Cu2CdSiSe2Te2 (Fmm2)

The starting structure is a calculated one from the Open Quantum Materials Database.

HSE06: hybrid DFT (our DFT code), gave the structure
r2SCAN: meta-GGA DFT (our DFT code), relaxed for itself
MACE-MPA-0: machine-learned potential, relaxed for itself
PBEsol: plane-wave DFT (our DFT code), relaxed for itself

Computing times, on virtual CPUs of a shared AMD EPYC server
Method | k-points | One run
HSE06 (our DFT code) | 5×5×5 | 2 min on 4 CPUs
HSE06 (VASP) | 2×2×2 | not given
PBEsol (our DFT code) | 5×5×5 | 51 s on 1 CPU
r2SCAN (our DFT code) | 5×5×5 | 98 s on 1 CPU
MS2 (GPAW) | 5×5×5 | not given
TASK (GPAW) | 5×5×5 | not given
DD-r2SCANH+SOC (our DFT code) | 3×3×3 | 3.8 min on 6 CPUs
MACE-MPA-0 | n/a | under 1 s on 1 CPU
One run is the wall time to compute the 8-atom cell from scratch, at fixed geometry with those k-points, plus any analysis of its bands, orbitals and charges, which differs between methods. One run of DD-r2SCANH+SOC (our DFT code) leaves out the run for its permittivity. Semilocal runs correct the energies, forces and stresses of HSE06 (VASP) for a coarse k-mesh, and a single run's time leaves them out.

{"space_group": "Fmm2 (No. 42)", "abc_angstrom": [8.383, 8.503, 11.421], "angles": [90, 90, 90], "sites": [["Si", "4a", 0, 0, 0.7292], ["Cu", "8b", 0.25, 0.25, 0.4997], ["Se", "8d", 0.2796, 0, 0.1069], ["Cd", "4a", 0, 0, 0.2296], ["Te", "8c", 0, 0.2714, 0.3687]]}

Cd has 2 Se at 2.73 and 2 Te at 2.80 Å; Cu has 2 Se at 2.47 and 2 Te at 2.58 Å; Si has 2 Se at 2.32 and 2 Te at 2.51 Å.

At 0 K, PBEsol finds no imaginary vibration at the zone centre.

Property | Method and value
Formation energy (eV/atom) | HSE06 gives −0.403, r2SCAN gives −0.333, MACE-MPA-0 gives −0.285, PBEsol gives −0.229
Bulk modulus (GPa) | MACE-MPA-0 gives 49, PBEsol gives 62
Shear modulus (GPa) | MACE-MPA-0 gives 19, PBEsol gives 24